Relaxed structures: CsKH2F4

One point defect at a time was put into strained CsKH2F4: Cs-on-K antisite; Cs vacancy. The perfect cell has 32 atoms. Its lattice was held, and the atoms relaxed.

CsKH2F4 (I422), under +1.6% of biaxial strain in the (001) plane, relaxed in PBEsol (VASP):
{"group": "I422", "cell": {"a": 6.02, "c": 7.241}, "sites": [["Cs", "2a", 0, 0, 0], ["F", "8j", 0.135, 0.365, 0.25], ["H", "4d", 0, 0.5, 0.25], ["K", "2b", 0, 0, 0.5]]}

A neutral Cs-on-K antisite in CsKH2F4 (I422), under +1.6% of biaxial strain in the (001) plane, 32-atom cell, relaxed in PBEsol (VASP):
{"group": "I422", "cell": {"a": 8.514, "c": 14.482}, "sites": [["Cs", "2a", 0, 0, 0], ["Cs", "4c", 0, 0.5, 0], ["Cs", "4e", 0, 0, 0.254], ["F", "16k", 0.1117, 0.2641, 0.1359], ["F", "16k", 0.12, 0.2438, 0.6193], ["H", "16k", 0.2395, 0.2526, 0.3722], ["K", "2b", 0, 0, 0.5], ["K", "4d", 0, 0.5, 0.25]]}

A neutral Cs vacancy in CsKH2F4 (I422), under +1.6% of biaxial strain in the (001) plane, 32-atom cell, spin-polarized, relaxed in PBEsol (VASP):
{"group": "I422", "cell": {"a": 8.514, "c": 14.482}, "sites": [["Cs", "2b", 0, 0, 0.5], ["Cs", "4d", 0, 0.5, 0.25], ["F", "16k", 0.1129, 0.2636, 0.3848], ["F", "16k", 0.1196, 0.2661, 0.8854], ["H", "16k", 0.247, 0.2486, 0.6139], ["K", "4c", 0, 0.5, 0], ["K", "4e", 0, 0, 0.1623]]}
